Crystal record: Mn2TaNbO8 (P2)

Mn2TaNbO8 was derived from GdTaO4 (P2/c) by replacing 50% of the Ta by Nb in an ordered pattern, then replacing Gd by Mn.

How was it computed?
PBEsol: plane-wave DFT (VASP), gave the structure
SevenNet-0: machine-learned potential, relaxed for itself
r2SCAN: meta-GGA DFT (VASP), at the PBEsol geometry

Computing times, on virtual CPUs of a shared Intel Xeon server
Method | k-points | One run
PBEsol (VASP) | 5×5×5 | 2.8 min on 6 CPUs
r2SCAN (VASP) | 5×5×5 | 4.2 min on 4 CPUs
TASK (VASP) | 5×5×5 | 6.4 min on 4 CPUs
HSE06 (VASP) | 3×3×3 | 11 min on 16 CPUs
SevenNet-0 | n/a | under 1 s on 1 CPU
One run is the wall time to compute the 12-atom cell from scratch, at fixed geometry with those k-points, plus any analysis of its bands, orbitals and charges, which differs between methods.

The formation energy's elemental references include antiferromagnetic fcc Mn. Optical values are for the mean permittivity over polarisations, from direct transitions, broadened by 0.1 eV or more, and lack excitons, local fields and phonons. They have a k-mesh of their own (8×8×8), which can leave them a few per cent off. In tests on transparent crystals, the index at 589 nm was typically 11% too high in PBEsol and 6% too high in r2SCAN. Where d or f shells are partly filled, semilocal DFT can put their empty levels several eV too low, or make an insulator a metal, and the spectrum is then far off. The spins were started parallel, and another order may lie lower.

Where are the atoms?
The crystal is monoclinic (P2). Its primitive cell in fractional coordinates:
a, b, c = 4.591, 5.492, 5.108 Å; α, β, γ = 90°, 86.6°, 90°
O 0.2346 0.1026 0.1005
O 0.7662 0.8956 0.8984
O 0.7654 0.1026 0.3995
O 0.2338 0.8956 0.6016
O 0.2695 0.3857 0.5851
O 0.7293 0.6128 0.4144
O 0.7305 0.3857 0.9149
O 0.2707 0.6128 0.0856
Mn 0 0.1578 0.75
Mn 0 0.8436 0.25
Nb 0.5 0.6837 0.75
Ta 0.5 0.3213 0.25

What is known of its stability?
At 0 K, SevenNet-0 finds no imaginary vibration in a supercell of 48 atoms.

What does the calculation predict?
Property | PBEsol | SevenNet-0 | r2SCAN
Band gap (eV) | 0.00 | n/a | 0.22
Formation energy (eV/atom) | −2.352 | n/a | n/a
Spin moment per atom (μB) | 0.67 | n/a | 0.67
Volume per atom (Å³) | 10.71 | 11.38 | n/a
Reflectance at 589 nm (%) | 23.5 | n/a | 20.4
Refractive index at 589 nm | 2.85 | n/a | 2.63

It has no band gap in PBEsol.